Relaxed structures: In2NP

In In2NP, one P atom in 9 (site 3 of 3) was replaced by O, Si or Se. All runs used one cell of 36 atoms, in which the atoms and the lattice relaxed.

In2NP (Cm), relaxed in r2SCAN+D3(BJ)-ATM:
{"group": "Cm", "cell": {"a": 14.228, "b": 3.839, "c": 9.14, "beta": 105.76}, "sites": [["In", "2a", 0.0563, 0.5, 0.0738], ["In", "2a", 0.1207, 0.5, 0.7441], ["In", "2a", 0.2349, 0, 0.4249], ["In", "2a", 0.2784, 0, 0.0564], ["In", "2a", 0.3886, 0.5, 0.8219], ["In", "2a", 0.4268, 0.5, 0.3725], ["N", "2a", 0.191, 0.5, 0.9898], ["N", "2a", 0.3456, 0, 0.303], ["N", "2a", 0.3991, 0, 0.9448], ["P", "2a", 0.0083, 0, 0.6631], ["P", "2a", 0.0665, 0, 0.2479], ["P", "2a", 0.2437, 0.5, 0.5978]]}

In2NP (Cm), relaxed in HSE06:
{"group": "Cm", "cell": {"a": 14.232, "b": 3.843, "c": 9.154, "beta": 105.67}, "sites": [["In", "2a", 0.0562, 0.5, 0.0743], ["In", "2a", 0.1208, 0.5, 0.7443], ["In", "2a", 0.235, 0, 0.4252], ["In", "2a", 0.2783, 0, 0.0564], ["In", "2a", 0.3889, 0.5, 0.8219], ["In", "2a", 0.4264, 0.5, 0.3722], ["N", "2a", 0.1906, 0.5, 0.9893], ["N", "2a", 0.3452, 0, 0.3026], ["N", "2a", 0.3993, 0, 0.9447], ["P", "2a", 0.0084, 0, 0.6626], ["P", "2a", 0.0666, 0, 0.2482], ["P", "2a", 0.2441, 0.5, 0.5982]]}

O substituting for P (site 3 of 3) in In2NP (Cm), 1 in 9, relaxed in r2SCAN:
36
Lattice="7.0707 -5.7207 -0.0591 7.0707 5.7207 -0.0591 -2.4048 0 8.8112" pbc="T T T"
In 10.869 -1.907 0.393
In 10.846 1.911 0.4
In 3.775 -0.004 0.459
In 7.679 3.814 0.615
In 7.651 -3.676 0.684
In 7.651 -0.138 0.684
O 7.446 -1.907 2.056
P 0.368 0.054 2.217
P 7.439 1.852 2.158
N 4.254 -3.783 2.599
N 4.254 -0.031 2.599
N 4.058 3.814 2.621
In 5.348 -1.907 3.116
In 12.193 -0.026 3.176
In 5.122 1.933 3.235
In 9.184 -1.907 3.538
In 2.389 -0.035 3.721
In 9.46 1.942 3.662
P 9.048 -0.008 5.135
P 1.978 1.915 5.194
P 1.995 -1.907 5.259
P 5.653 -1.907 5.698
P -1.503 0.002 5.836
P 5.568 1.905 5.776
In 6.976 -3.83 6.517
In 6.976 0.017 6.517
In 6.962 3.814 6.496
In 3.572 -1.907 7.149
In 10.582 0 7.14
In 3.511 1.906 7.199
N 3.386 -3.775 8.31
N 3.386 -0.038 8.31
N 3.372 3.814 8.295
N 0.293 -1.907 8.705
N 7.338 -0.033 8.686
N 0.267 1.94 8.745

O substituting for P (site 3 of 3) in In2NP (Cm), 1 in 9, relaxed in PBEsol:
36
Lattice="7.0379 -5.6948 -0.0636 7.0379 5.6948 -0.0636 -2.3994 0 8.791" pbc="T T T"
In 10.816 -1.898 0.384
In 10.793 1.902 0.391
In 3.755 -0.004 0.455
In 7.645 3.797 0.611
In 7.616 -3.666 0.677
In 7.616 -0.131 0.677
O 7.406 -1.898 2.047
P 0.368 0.051 2.222
P 7.406 1.847 2.158
N 4.24 -3.766 2.587
N 4.24 -0.031 2.587
N 4.036 3.797 2.61
In 5.329 -1.898 3.107
In 12.133 -0.029 3.16
In 5.095 1.927 3.224
In 9.136 -1.898 3.521
In 9.425 1.936 3.648
In 2.388 -0.038 3.711
P 9.005 -0.006 5.114
P 1.98 -1.898 5.246
P 1.967 1.905 5.177
P 5.62 -1.898 5.68
P -1.51 0.003 5.817
P 5.528 1.896 5.753
In 6.94 -3.817 6.495
In 6.94 0.02 6.495
In 6.919 3.797 6.475
In 3.551 -1.898 7.131
In 10.525 -0.001 7.118
In 3.487 1.899 7.182
N 3.363 -3.761 8.288
N 3.363 -0.036 8.288
N 3.35 3.797 8.276
N 0.285 -1.898 8.681
N 7.298 -0.03 8.657
N 0.26 1.928 8.721

O substituting for P (site 3 of 3) in In2NP (Cm), 1 in 9, relaxed in r2SCAN+D3(BJ)-ATM:
36
Lattice="7.0491 -5.7022 -0.0606 7.0491 5.7022 -0.0606 -2.3996 0 8.7849" pbc="T T T"
In 10.835 -1.901 0.39
In 10.811 1.905 0.396
In 3.762 -0.004 0.456
In 7.656 3.801 0.612
In 7.628 -3.663 0.679
In 7.628 -0.138 0.679
O 7.42 -1.901 2.051
P 0.367 0.055 2.212
P 7.417 1.846 2.152
N 4.245 -3.77 2.589
N 4.245 -0.031 2.589
N 4.045 3.801 2.613
In 5.337 -1.901 3.104
In 12.156 -0.027 3.164
In 5.107 1.928 3.224
In 9.153 -1.901 3.523
In 9.435 1.937 3.648
In 2.386 -0.036 3.708
P 9.019 -0.008 5.116
P 1.986 -1.901 5.243
P 1.97 1.908 5.177
P 5.633 -1.901 5.676
P -1.504 0.002 5.817
P 5.545 1.899 5.757
In 6.953 -3.819 6.495
In 6.953 0.017 6.495
In 6.937 3.801 6.474
In 3.56 -1.901 7.127
In 10.545 0.001 7.118
In 3.496 1.9 7.178
N 3.372 -3.764 8.285
N 3.372 -0.038 8.285
N 3.359 3.801 8.27
N 0.29 -1.901 8.679
N 7.314 -0.032 8.658
N 0.265 1.933 8.719

O substituting for P (site 3 of 3) in In2NP (Cm), 1 in 9, relaxed in HSE06:
36
Lattice="7.0523 -5.7052 -0.0567 7.0523 5.7052 -0.0567 -2.3956 0 8.8019" pbc="T T T"
In 10.842 -1.902 0.396
In 10.819 1.907 0.404
In 3.766 -0.005 0.461
In 7.658 3.803 0.619
In 7.632 -3.66 0.683
In 7.632 -0.144 0.683
O 7.421 -1.902 2.066
P 0.365 0.058 2.212
P 7.418 1.844 2.155
N 4.235 -3.771 2.598
N 4.235 -0.033 2.598
N 4.045 3.803 2.617
In 5.324 -1.902 3.123
In 12.157 -0.024 3.175
In 5.105 1.926 3.232
In 9.161 -1.902 3.538
In 2.377 -0.035 3.718
In 9.429 1.937 3.662
P 9.035 -0.009 5.136
P 1.983 1.911 5.192
P 1.999 -1.902 5.259
P 5.642 -1.902 5.692
P -1.496 0.003 5.825
P 5.557 1.899 5.768
In 6.964 -3.82 6.513
In 6.964 0.017 6.513
In 6.948 3.803 6.494
In 3.571 -1.902 7.149
In 10.561 0.001 7.14
In 3.509 1.9 7.196
N 3.382 -3.767 8.304
N 3.382 -0.037 8.304
N 3.37 3.803 8.286
N 0.292 -1.902 8.695
N 7.326 -0.031 8.674
N 0.273 1.933 8.731

Si substituting for P (site 3 of 3) in In2NP (Cm), 1 in 9, relaxed in r2SCAN:
36
Lattice="7.1801 -5.7241 -0.0625 7.1801 5.7241 -0.0625 -2.4455 0 8.8977" pbc="T T T"
In 11.059 -1.908 0.405
In 11.043 1.902 0.411
In 7.838 -3.762 0.532
In 7.838 -0.054 0.532
In 3.863 0.006 0.474
In 7.821 3.816 0.6
P 7.524 1.863 2.138
Si 7.5 -1.908 2.216
P 0.344 0.045 2.2
N 4.263 3.816 2.644
N 4.171 -3.834 2.656
N 4.171 0.018 2.656
In 12.399 0.013 3.2
In 5.179 -1.908 3.269
In 5.219 1.895 3.263
In 9.556 -1.908 3.654
In 9.491 1.887 3.695
In 2.311 0.021 3.758
P 2.021 -1.908 5.294
P 9.237 -0.025 5.25
P 2.056 1.933 5.313
P 5.639 -1.908 5.85
P 5.677 1.9 5.831
P -1.503 0.008 5.894
In 7.106 -3.799 6.526
In 7.106 -0.017 6.526
In 7.09 3.816 6.552
In 10.768 0.001 7.207
In 3.556 -1.908 7.267
In 3.588 1.907 7.27
N 3.41 -3.821 8.361
N 3.41 0.005 8.361
N 3.448 3.816 8.375
N 7.52 0.002 8.689
N 0.308 -1.908 8.784
N 0.339 1.906 8.752

Si substituting for P (site 3 of 3) in In2NP (Cm), 1 in 9, relaxed in PBEsol:
36
Lattice="7.1513 -5.6927 -0.0674 7.1513 5.6927 -0.0674 -2.442 0 8.8735" pbc="T T T"
In 11.015 -1.898 0.392
In 10.995 1.893 0.401
In 7.812 -3.731 0.523
In 7.812 -0.064 0.523
In 3.844 0.005 0.468
In 7.793 3.795 0.6
P 7.492 1.844 2.128
Si 7.464 -1.898 2.221
P 0.341 0.054 2.195
N 4.151 -3.812 2.644
N 4.151 0.017 2.644
N 4.253 3.795 2.627
In 12.351 0.016 3.182
In 5.2 1.881 3.249
In 5.146 -1.898 3.259
In 9.529 -1.898 3.632
In 2.298 0.024 3.745
In 9.45 1.874 3.677
P 9.199 -0.03 5.229
P 2.008 -1.898 5.276
P 2.048 1.927 5.296
P 5.601 -1.898 5.822
P 5.642 1.888 5.805
P -1.509 0.009 5.873
In 7.074 -3.777 6.497
In 7.074 -0.019 6.497
In 7.054 3.795 6.527
In 3.533 -1.898 7.247
In 10.722 0.002 7.184
In 3.57 1.895 7.252
N 3.389 -3.798 8.341
N 3.389 0.003 8.341
N 3.43 3.795 8.353
N 7.484 0 8.655
N 0.333 1.897 8.722
N 0.299 -1.898 8.757

Si substituting for P (site 3 of 3) in In2NP (Cm), 1 in 9, relaxed in r2SCAN+D3(BJ)-ATM:
36
Lattice="7.1596 -5.7045 -0.064 7.1596 5.7045 -0.064 -2.4406 0 8.8692" pbc="T T T"
In 11.027 -1.902 0.4
In 11.01 1.896 0.407
In 7.818 -3.746 0.526
In 7.818 -0.057 0.526
In 3.851 0.006 0.471
In 7.801 3.803 0.596
P 7.501 1.854 2.129
Si 7.476 -1.902 2.21
P 0.342 0.047 2.193
N 4.159 -3.821 2.647
N 4.159 0.018 2.647
N 4.255 3.803 2.633
In 12.365 0.014 3.188
In 5.162 -1.902 3.259
In 5.206 1.887 3.252
In 9.531 -1.902 3.636
In 2.303 0.021 3.744
In 9.463 1.88 3.68
P 9.21 -0.026 5.231
P 2.012 -1.902 5.275
P 2.05 1.928 5.295
P 5.617 -1.902 5.828
P 5.657 1.893 5.81
P -1.503 0.008 5.874
In 7.085 -3.786 6.5
In 7.085 -0.017 6.5
In 7.067 3.803 6.528
In 3.54 -1.902 7.244
In 10.735 0.001 7.184
In 3.575 1.9 7.248
N 3.397 -3.807 8.336
N 3.397 0.004 8.336
N 3.436 3.803 8.349
N 7.498 0.001 8.659
N 0.338 1.9 8.723
N 0.306 -1.902 8.756

Si substituting for P (site 3 of 3) in In2NP (Cm), 1 in 9, relaxed in HSE06:
36
Lattice="7.1759 -5.6964 -0.0512 7.1759 5.6964 -0.0512 -2.4302 0 8.8796" pbc="T T T"
In 11.054 -1.899 0.419
In 11.032 1.893 0.424
In 7.833 -3.725 0.521
In 7.833 -0.073 0.521
In 3.856 0.006 0.475
In 7.813 3.798 0.622
P 0.348 0.071 2.204
P 7.524 1.828 2.153
Si 7.502 -1.899 2.263
N 4.267 3.798 2.64
N 4.165 -3.816 2.652
N 4.165 0.019 2.652
In 12.393 0.016 3.217
In 5.163 -1.899 3.275
In 5.217 1.883 3.268
In 9.57 -1.899 3.676
In 9.491 1.874 3.707
In 2.315 0.025 3.758
P 2.027 -1.899 5.286
P 9.256 -0.023 5.268
P 2.08 1.921 5.319
P 5.644 -1.899 5.844
P 5.686 1.889 5.828
P -1.489 0.01 5.879
In 7.118 -3.778 6.515
In 7.118 -0.019 6.515
In 7.093 3.798 6.551
In 10.781 0.002 7.216
In 3.56 -1.899 7.251
In 3.606 1.897 7.267
N 3.421 -3.798 8.359
N 3.421 0 8.359
N 3.465 3.798 8.379
N 7.523 -0.004 8.678
N 0.347 1.903 8.73
N 0.311 -1.899 8.768

Se substituting for P (site 3 of 3) in In2NP (Cm), 1 in 9, relaxed in r2SCAN:
36
Lattice="7.1751 -5.7875 -0.0582 7.1751 5.7875 -0.0582 -2.4386 0 8.8746" pbc="T T T"
In 11.035 -1.929 0.404
In 11.029 1.939 0.399
In 7.822 -3.921 0.512
In 3.854 -0.01 0.457
In 7.822 0.062 0.512
In 7.807 3.858 0.591
P 7.52 1.915 2.131
Se 7.529 -1.929 2.205
P 0.345 0.015 2.189
N 4.207 -3.858 2.639
N 4.207 0 2.639
N 4.236 3.858 2.643
In 12.394 0.016 3.184
In 5.219 1.913 3.242
In 5.057 -1.929 3.326
In 2.323 0.007 3.729
In 9.498 1.922 3.671
In 9.66 -1.929 3.815
P 9.209 0.026 5.241
P 2.034 -1.929 5.265
P 2.033 1.903 5.3
P 5.683 -1.929 5.833
P 5.674 1.932 5.816
P -1.501 -0.003 5.875
In 7.084 -3.863 6.529
In 7.084 0.005 6.529
In 7.089 3.858 6.531
In 3.572 -1.929 7.231
In 10.761 -0.003 7.196
In 3.586 1.932 7.254
N 3.439 -3.844 8.344
N 3.439 -0.014 8.344
N 3.431 3.858 8.344
N 7.498 -0.006 8.696
N 0.321 -1.929 8.753
N 0.323 1.935 8.754

Se substituting for P (site 3 of 3) in In2NP (Cm), 1 in 9, relaxed in PBEsol:
36
Lattice="7.144 -5.7608 -0.0603 7.144 5.7608 -0.0603 -2.4308 0 8.8466" pbc="T T T"
In 10.985 -1.92 0.398
In 10.979 1.929 0.393
In 7.79 -3.9 0.509
In 3.835 -0.009 0.453
In 7.79 0.059 0.509
In 7.777 3.841 0.585
P 7.483 1.906 2.124
Se 7.495 -1.92 2.205
P 0.339 0.014 2.184
N 4.191 -3.842 2.626
N 4.191 0.002 2.626
N 4.221 3.841 2.631
In 12.338 0.015 3.174
In 5.194 1.905 3.234
In 5.032 -1.92 3.318
In 2.313 0.008 3.711
In 9.457 1.913 3.651
In 9.619 -1.92 3.801
P 2.025 -1.92 5.242
P 9.17 0.03 5.222
P 2.026 1.89 5.282
P 5.652 -1.92 5.813
P 5.643 1.924 5.793
P -1.501 -0.003 5.853
In 7.051 -3.846 6.504
In 7.051 0.006 6.504
In 7.057 3.841 6.504
In 3.552 -1.92 7.206
In 10.713 -0.002 7.172
In 3.569 1.922 7.233
N 3.419 -3.825 8.318
N 3.419 -0.016 8.318
N 3.413 3.841 8.319
N 0.318 -1.92 8.722
N 7.465 -0.006 8.664
N 0.321 1.927 8.724

Se substituting for P (site 3 of 3) in In2NP (Cm), 1 in 9, relaxed in r2SCAN+D3(BJ)-ATM:
36
Lattice="7.154 -5.7686 -0.0597 7.154 5.7686 -0.0597 -2.4335 0 8.8457" pbc="T T T"
In 11.002 -1.923 0.4
In 10.996 1.932 0.394
In 7.801 -3.906 0.507
In 3.842 -0.009 0.454
In 7.801 0.06 0.507
In 7.787 3.846 0.585
P 7.496 1.908 2.122
Se 7.506 -1.923 2.2
P 0.342 0.015 2.182
N 4.197 -3.846 2.628
N 4.197 0 2.628
N 4.226 3.846 2.633
In 12.358 0.016 3.171
In 5.204 1.907 3.231
In 5.042 -1.923 3.314
In 2.317 0.008 3.714
In 9.471 1.915 3.654
In 9.633 -1.923 3.8
P 2.026 -1.923 5.245
P 9.179 0.027 5.222
P 2.025 1.896 5.282
P 5.662 -1.923 5.813
P 5.653 1.926 5.795
P -1.501 -0.003 5.855
In 7.061 -3.851 6.504
In 7.061 0.006 6.504
In 7.066 3.846 6.506
In 3.557 -1.923 7.207
In 10.725 -0.002 7.172
In 3.571 1.925 7.232
N 3.425 -3.831 8.317
N 3.425 -0.015 8.317
N 3.418 3.846 8.317
N 0.319 -1.923 8.724
N 7.476 -0.007 8.666
N 0.322 1.929 8.726

Se substituting for P (site 3 of 3) in In2NP (Cm), 1 in 9, relaxed in HSE06:
36
Lattice="7.1594 -5.7712 -0.0574 7.1594 5.7712 -0.0574 -2.4324 0 8.8655" pbc="T T T"
In 11.01 -1.924 0.404
In 11.004 1.934 0.401
In 7.805 -3.904 0.51
In 3.844 -0.01 0.458
In 7.805 0.057 0.51
In 7.788 3.847 0.594
P 7.502 1.905 2.129
Se 7.514 -1.924 2.204
P 0.343 0.019 2.186
N 4.191 -3.848 2.635
N 4.191 0 2.635
N 4.224 3.847 2.639
In 12.365 0.017 3.182
In 5.205 1.907 3.239
In 5.043 -1.924 3.323
In 2.315 0.006 3.726
In 9.474 1.918 3.669
In 9.638 -1.924 3.809
P 9.196 0.026 5.238
P 2.04 -1.924 5.265
P 2.036 1.898 5.296
P 5.669 -1.924 5.827
P 5.664 1.925 5.809
P -1.496 -0.002 5.866
In 7.072 -3.85 6.523
In 7.072 0.003 6.523
In 7.077 3.847 6.526
In 3.571 -1.924 7.231
In 10.741 -0.002 7.192
In 3.581 1.926 7.249
N 3.432 -3.835 8.337
N 3.432 -0.013 8.337
N 3.425 3.847 8.335
N 0.316 -1.924 8.742
N 7.482 -0.007 8.684
N 0.322 1.931 8.741
